Cubic Fe12SiGe3 from first principles

This crystal was derived from Fe3Ge (Fm-3m) by replacing 25% of the Ge by Si in an ordered pattern.

VASP relaxed the cell in PBEsol, with PBE PAW potentials (Si, Fe, Ge_d), a 500 eV cutoff, Gaussian smearing of 0.1 eV. A copy was also relaxed with the machine-learned potential SevenNet-0 and MS2 (VASP).

Computing times, on virtual CPUs of a shared Intel Xeon server
Method | k-points | One run
PBEsol (VASP) | 6×6×6 | not given
TM (VASP) | 6×6×6 | not given
MS2 (VASP) | 6×6×6 | not given
SevenNet-0 | n/a | under 1 s on 1 CPU
PBEsol+DMFT (w2dynamics) | 8×8×8 | 7.7 min on 16 CPUs
One run is the wall time to compute the 16-atom cell from scratch, at fixed geometry with those k-points, plus any analysis of its bands, orbitals and charges, which differs between methods. DMFT's k-points and times are for primitive cells, which can have fewer atoms, and one run covers its bands and all the iterations of its loop.

The orbital moments come from the runs for the magnetic anisotropy, which add spin-orbit coupling to each method's collinear density on a finer k-mesh than the one listed (in the first method, 8×8×8), with the spins along a cube axis. The element is Fe. Such a moment is a mean over its atoms, is positive along an atom's spin, and counts only what lies near the atom, in a way that differs between programs. In tests, PBEsol's were about right for Ni, but 25 to 40% below the measured ones for Fe and Co. The spins were started parallel, and another order may lie lower.

data_Fe12SiGe3
_symmetry_space_group_name_H-M 'Pm-3m'
_symmetry_Int_Tables_number 221
_cell_length_a 5.609
_cell_length_b 5.609
_cell_length_c 5.609
_cell_angle_alpha 90
_cell_angle_beta 90
_cell_angle_gamma 90
loop_
_atom_site_label
_atom_site_fract_x
_atom_site_fract_y
_atom_site_fract_z
Fe1 0 0 0
Fe2 0 0.5 0.5
Fe3 0.2529 0.2529 0.2529
Si1 0.5 0.5 0.5
Ge1 0 0 0.5

Property | PBEsol | SevenNet-0 | MS2
Formation energy (eV/atom) | −0.221 | −0.229 | −0.167
Spin moment per atom (μB) | 1.26 | n/a | 1.26
Volume per atom (Å³) | 11.03 | 11.64 | 11.08
Orbital moment of the most magnetic element (μB) | 0.030 | n/a | n/a
Bulk modulus (GPa) | n/a | 159 | n/a

It has no band gap in PBEsol, and the states at the Fermi level are mainly Fe d. Dynamical mean-field theory (PBEsol+DMFT in w2dynamics; U = 6.6 eV and J = 0.82 eV on Fe d) describes the paramagnet at 600 K. Such results depend on U and J. The paramagnet is a bad metal, in which d electrons of Fe scatter too strongly to form quasiparticles, so it has no mass enhancement. It has unscreened d moments of up to 2.4 μB.

At 0 K, SevenNet-0 finds no imaginary vibration at the zone centre.